Relaxed structures: Si3N4

A uniaxial stress strained Si3N4 along [111]. Positive strain is tensile. The atoms and the rest of the lattice relaxed, so that the only stress is the imposed one.

Si3N4 (I-43d), -1.5% uniaxial strain along [111], relaxed in PBEsol (VASP):
{"group": "R3c", "cell": {"a": 9.157, "c": 5.507}, "sites": [["N", "6a", 0, 0, 0.4385], ["N", "18b", 0.1466, 0.3535, 0.354], ["Si", "18b", 0.1663, 0.4592, 0.0832]]}

Si3N4 (I-43d), -0.75% uniaxial strain along [111], relaxed in PBEsol (VASP):
{"group": "R3c", "cell": {"a": 9.144, "c": 5.549}, "sites": [["N", "6a", 0, 0, 0.4385], ["N", "18b", 0.1464, 0.3537, 0.8539], ["Si", "18b", 0.1665, 0.4588, 0.5833]]}

Si3N4 (I-43d), +0.75% uniaxial strain along [111], relaxed in PBEsol (VASP):
{"group": "R3c", "cell": {"a": 9.119, "c": 5.633}, "sites": [["N", "6a", 0, 0, 0.4384], ["N", "18b", 0.1459, 0.354, 0.8538], ["Si", "18b", 0.1668, 0.4579, 0.5834]]}

Si3N4 (I-43d), +1.5% uniaxial strain along [111], relaxed in PBEsol (VASP):
{"group": "R3c", "cell": {"a": 9.107, "c": 5.675}, "sites": [["N", "6a", 0, 0, 0.4384], ["N", "18b", 0.1456, 0.3542, 0.8538], ["Si", "18b", 0.167, 0.4575, 0.5834]]}

Si3N4 (I-43d), +1.5% uniaxial strain along [111], other dimensions held, relaxed in PBEsol (VASP):
{"group": "R3c", "cell": {"a": 9.13, "c": 5.675}, "sites": [["N", "6a", 0, 0, 0.4379], ["N", "18b", 0.1455, 0.3543, 0.8539], ["Si", "18b", 0.167, 0.4576, 0.5834]]}
